Relaxed structures: TiSi4C5

In TiSi4C5, one Si atom in 12 (site 4 of 4) was replaced by B, Al or P. All runs used one cell of 30 atoms, in which the atoms and the lattice relaxed.

B substituting for Si (site 4 of 4) in TiSi4C5 (Cm), 1 in 12, relaxed in r2SCAN (VASP):
30
Lattice="-5.1737 4.6346 0.0201 5.1737 4.6346 -0.0201 3.7887 0 -6.6668" pbc="T T T"
C 3.741 3.089 -6.558
C 8.766 4.635 -6.563
C 3.741 6.18 -6.558
Si 4.214 1.536 -5.631
Si 4.282 4.635 -5.64
Si 4.214 7.733 -5.631
C 6.177 4.635 -5.482
C 0.929 3.097 -5.373
C 0.929 6.173 -5.373
Si 1.427 1.527 -4.406
Si 1.431 4.635 -4.38
Si 1.427 7.742 -4.406
C 3.269 1.556 -3.98
C 3.289 4.635 -4.009
C 3.269 7.714 -3.98
Si 3.771 3.11 -2.993
Si -1.419 4.635 -2.995
Si 3.771 6.159 -2.993
C 0.46 1.544 -2.807
C 0.445 4.635 -2.794
C 0.46 7.725 -2.807
Ti 1.011 3.098 -1.633
Ti 6.071 4.635 -1.632
Ti 1.011 6.172 -1.633
C 3 3.19 -1.277
C -2.252 4.635 -1.318
C 3 6.08 -1.277
Si -1.866 3.065 -0.315
B 3.322 4.635 -0.285
Si -1.866 6.204 -0.315

B substituting for Si (site 4 of 4) in TiSi4C5 (Cm), 1 in 12, relaxed in PBEsol (GPAW):
30
Lattice="-5.1783 4.6332 0.0248 5.1783 4.6332 -0.0248 3.7982 0 -6.6648" pbc="T T T"
C 3.75 3.088 -6.569
C 8.764 4.633 -6.572
C 3.75 6.178 -6.569
Si 4.222 1.533 -5.633
Si 4.296 4.633 -5.644
Si 4.222 7.733 -5.633
C 6.193 4.633 -5.494
C 0.933 3.096 -5.37
C 0.933 6.17 -5.37
Si 1.434 1.525 -4.405
Si 1.44 4.633 -4.377
Si 1.434 7.741 -4.405
C 3.279 1.558 -3.978
C 3.302 4.633 -4.013
C 3.279 7.709 -3.978
Si 3.778 3.112 -2.988
Si -1.417 4.633 -2.989
Si 3.778 6.155 -2.988
C 0.471 1.543 -2.796
C 0.454 4.633 -2.782
C 0.471 7.723 -2.796
Ti 1.019 3.095 -1.628
Ti 6.075 4.633 -1.628
Ti 1.019 6.171 -1.628
C 3.002 3.208 -1.269
C -2.267 4.633 -1.318
C 3.002 6.058 -1.269
Si -1.875 3.061 -0.318
B 3.316 4.633 -0.294
Si -1.875 6.205 -0.318

Al substituting for Si (site 4 of 4) in TiSi4C5 (Cm), 1 in 12, relaxed in r2SCAN (VASP):
30
Lattice="-5.2173 4.6611 -0.0115 5.2173 4.6611 0.0115 3.7794 0 -6.7716" pbc="T T T"
C -1.376 4.661 -6.683
C 3.75 3.108 -6.633
C 3.75 6.214 -6.633
Si 4.269 1.544 -5.706
Si 4.253 4.661 -5.669
Si 4.269 7.778 -5.706
C 0.94 3.101 -5.446
C 6.103 4.661 -5.373
C 0.94 6.222 -5.446
Si 1.405 1.541 -4.442
Si 1.413 4.661 -4.446
Si 1.405 7.781 -4.442
C 3.278 1.537 -4.071
C 3.278 7.785 -4.071
C 3.262 4.661 -4.036
Si 3.758 3.087 -3.063
Si -1.442 4.661 -3.069
Si 3.758 6.235 -3.063
C 0.417 4.661 -2.867
C 0.404 1.567 -2.848
C 0.404 7.755 -2.848
Ti 0.942 3.11 -1.672
Ti -4.249 4.661 -1.694
Ti 0.942 6.212 -1.672
C 2.919 3.005 -1.401
C 2.919 6.317 -1.401
C -2.234 4.661 -1.346
Si -1.86 3.108 -0.309
Al 3.331 4.661 -0.311
Si -1.86 6.214 -0.309

Al substituting for Si (site 4 of 4) in TiSi4C5 (Cm), 1 in 12, relaxed in PBEsol (GPAW):
30
Lattice="-5.2215 4.6596 -0.0126 5.2215 4.6596 0.0126 3.7811 0 -6.779" pbc="T T T"
C -1.374 4.66 -6.703
C 3.753 3.108 -6.646
C 3.753 6.212 -6.646
Si 4.275 1.544 -5.714
Si 4.258 4.66 -5.676
Si 4.275 7.775 -5.714
C 0.941 3.1 -5.45
C 6.109 4.66 -5.377
C 0.941 6.219 -5.45
Si 1.41 1.542 -4.445
Si 1.416 4.66 -4.449
Si 1.41 7.777 -4.445
C 3.283 1.536 -4.077
C 3.283 7.783 -4.077
C 3.267 4.66 -4.041
Si 3.76 3.085 -3.067
Si -1.446 4.66 -3.071
Si 3.76 6.234 -3.067
C 0.42 4.66 -2.862
C 0.407 1.568 -2.843
C 0.407 7.751 -2.843
Ti 0.94 3.11 -1.669
Ti -4.251 4.66 -1.698
Ti 0.94 6.209 -1.669
C 2.908 3 -1.407
C 2.908 6.319 -1.407
C -2.245 4.66 -1.348
Si -1.865 3.108 -0.31
Al 3.329 4.66 -0.318
Si -1.865 6.211 -0.31

P substituting for Si (site 4 of 4) in TiSi4C5 (Cm), 1 in 12, spin-polarized, relaxed in r2SCAN (VASP):
30
Lattice="-5.204 4.6576 0.0077 5.204 4.6576 -0.0077 3.7947 0 -6.6866" pbc="T T T"
C 3.741 3.103 -6.565
C 3.741 6.212 -6.565
C 8.884 4.658 -6.544
Si 4.253 4.658 -5.67
Si 4.241 1.567 -5.629
Si 4.241 7.748 -5.629
C 0.931 3.112 -5.385
C 6.181 4.658 -5.44
C 0.931 6.204 -5.385
Si 1.433 1.567 -4.394
Si 1.424 4.658 -4.394
Si 1.433 7.749 -4.394
C 3.284 1.566 -3.98
C 3.297 4.658 -4.011
C 3.284 7.749 -3.98
Si 3.793 3.126 -3.02
Si -1.432 4.658 -3.011
Si 3.793 6.189 -3.02
C 0.448 1.54 -2.822
C 0.432 4.658 -2.813
C 0.448 7.775 -2.822
Ti 0.945 3.11 -1.668
Ti 0.945 6.206 -1.668
Ti -4.261 4.658 -1.648
C 2.998 3.173 -1.288
C -2.245 4.658 -1.327
C 2.998 6.142 -1.288
Si -1.873 3.104 -0.314
P 3.352 4.658 -0.324
Si -1.873 6.211 -0.314

P substituting for Si (site 4 of 4) in TiSi4C5 (Cm), 1 in 12, spin-polarized, relaxed in PBEsol (GPAW):
30
Lattice="-5.2087 4.6606 0.009 5.2087 4.6606 -0.009 3.7998 0 -6.6876" pbc="T T T"
C 3.75 3.104 -6.579
C 8.893 4.661 -6.554
C 3.75 6.217 -6.579
Si 4.262 4.661 -5.673
Si 4.249 1.568 -5.634
Si 4.249 7.753 -5.634
C 0.934 3.114 -5.383
C 6.188 4.661 -5.439
C 0.934 6.207 -5.383
Si 1.439 1.567 -4.395
Si 1.432 4.661 -4.393
Si 1.439 7.754 -4.395
C 3.292 1.567 -3.982
C 3.305 4.661 -4.015
C 3.292 7.754 -3.982
Si 3.795 3.128 -3.017
Si -1.432 4.661 -3.008
Si 3.795 6.193 -3.017
C 0.453 1.542 -2.812
C 0.44 4.661 -2.8
C 0.453 7.78 -2.812
Ti 0.948 3.108 -1.668
Ti 6.147 4.661 -1.663
Ti 0.948 6.213 -1.668
C 2.99 3.177 -1.288
C -2.262 4.661 -1.329
C 2.99 6.144 -1.288
Si -1.88 3.107 -0.317
P 3.351 4.661 -0.323
Si -1.88 6.214 -0.317
